Crystal record: V4Mo3Ru2 (P-3m1)

The starting structure is a calculated one from the Alexandria database (agm005630767).

How was it computed?
r2SCAN: meta-GGA DFT (VASP), gave the structure
HSE06: hybrid DFT (VASP), at the r2SCAN geometry
PBEsol: plane-wave DFT (VASP), relaxed for itself
PET-OMAD-S: machine-learned potential, relaxed for itself

Computing times, on virtual CPUs of a shared Intel Xeon server
Method | k-points | One run
r2SCAN (VASP) | 9×9×4 | not given
r2SCAN (GPAW) | 9×9×4 | 3.6 min on 8 CPUs
PBEsol (VASP) | 9×9×4 | not given
r2SCAN (Quantum ESPRESSO) | 9×9×4 | not given
HSE06 (VASP) | 8×8×4 | not given
M06-SX (VASP) | 8×8×4 | not given
PET-OMAD-S | n/a | under 1 s on 1 CPU
One run is the wall time to compute the 9-atom cell from scratch, at fixed geometry with those k-points, plus any analysis of its bands, orbitals and charges, which differs between methods. HSE06 (VASP) takes its exact exchange from every second k-point along each axis. M06-SX (VASP) takes its exact exchange from every second k-point along each axis.

HSE06 tends to make a metal's bands too wide and its moments too large, so a GGA is often nearer to measurement. The density of states is a broadened average over interpolated bands, and can be 20% or more from the value at the Fermi level itself. The k-mesh alone can make changes of about 3% in the density of states, so its trend here is hardly resolved.

Where are the atoms?
The crystal is trigonal (P-3m1). Its primitive cell in POSCAR format:
V4Mo3Ru2
1.0
4.2903 0 0
-2.1451 3.7155 0
0 0 7.9335
V Mo Ru
4 3 2
Direct
0 0 0.3299
0 0 0.6701
0.3333 0.6667 0.107
0.6667 0.3333 0.893
0 0 0
0.3333 0.6667 0.4416
0.6667 0.3333 0.5584
0.3333 0.6667 0.7821
0.6667 0.3333 0.2179

What does the calculation predict?
Property | Method and value
Formation energy (eV/atom) | r2SCAN gives −0.245, PBEsol gives −0.204, PET-OMAD-S gives −0.212
Volume per atom (Å³) | r2SCAN gives 14.05, PBEsol gives 13.75, PET-OMAD-S gives 13.73
Bulk modulus (GPa) | PET-OMAD-S gives 241
Density of states at E_F (states/eV per atom) | r2SCAN gives 0.67, HSE06 gives 0.43, PBEsol gives 0.71
Highest phonon at Γ (cm⁻¹) | PET-OMAD-S gives 261

It has no band gap in r2SCAN, and the states at the Fermi level are mainly V d and Mo d. It has none in HSE06 or M06-SX either.

What is known of its stability?
At 0 K, SOGGA in the program VASP finds no imaginary vibration at the zone centre.